AuAg9InBi (Pm)

This crystal was derived from AuAg9InSn (Amm2; itself made from Ag3In by substitution) by replacing Sn by Bi.

How was it computed?
PBEsol: plane-wave DFT (VASP), gave the structure
MACE-MPA-0: machine-learned potential, relaxed for itself

Computing times, on virtual CPUs of a shared server
Method | k-points | One run
PBEsol (VASP) | 5×7×4 | 4.3 min on 2 CPUs
r2SCAN (VASP) | 5×7×4 | 4.8 min on 6 CPUs
MACE-MPA-0 | n/a | under 1 s on 1 CPU
One run is the wall time to compute the 12-atom cell from scratch, at fixed geometry with those k-points, plus any analysis of its bands, orbitals and charges, which differs between methods.

The relaxed crystal lies within 0.1 Å of the higher symmetry Amm2. In a test of crystals so near a higher symmetry, about one in twenty had stopped over 1 meV per atom short of its minimum. The density of states is a broadened average over interpolated bands, and can be 20% or more from the value at the Fermi level itself.

Where are the atoms?
The crystal is monoclinic (Pm). Its primitive cell in POSCAR format:
AuAg9InBi
1.0
0 5.9394 0.0137
4.0852 0 0
0 -2.9911 -8.9117
Ag In Bi Au
9 1 1 1
Direct
0.1612 0.5 0.844
0.5035 0 0.0076
0.3269 0.5 0.1637
0.8369 0.5 0.1641
0.1627 0 0.324
0.9887 0.5 0.4909
0.5026 0.5 0.4914
0.8344 0 0.6693
0.6828 0.5 0.8446
0.6642 0 0.3285
0.3354 0 0.6708
0.0006 0 0.0011

What does the calculation predict?
Formation energy (eV/atom): PBEsol gives −0.007, MACE-MPA-0 gives −0.008
Volume per atom (Å³): PBEsol gives 18.01, MACE-MPA-0 gives 19.46
Bulk modulus (GPa): MACE-MPA-0 gives 70
Density of states within 0.4 eV of E_F (states/eV per atom): PBEsol gives 0.28

It has no band gap in PBEsol.

What is known of its stability?
At 0 K, MACE-MPA-0 finds no imaginary vibration in a supercell of 48 atoms.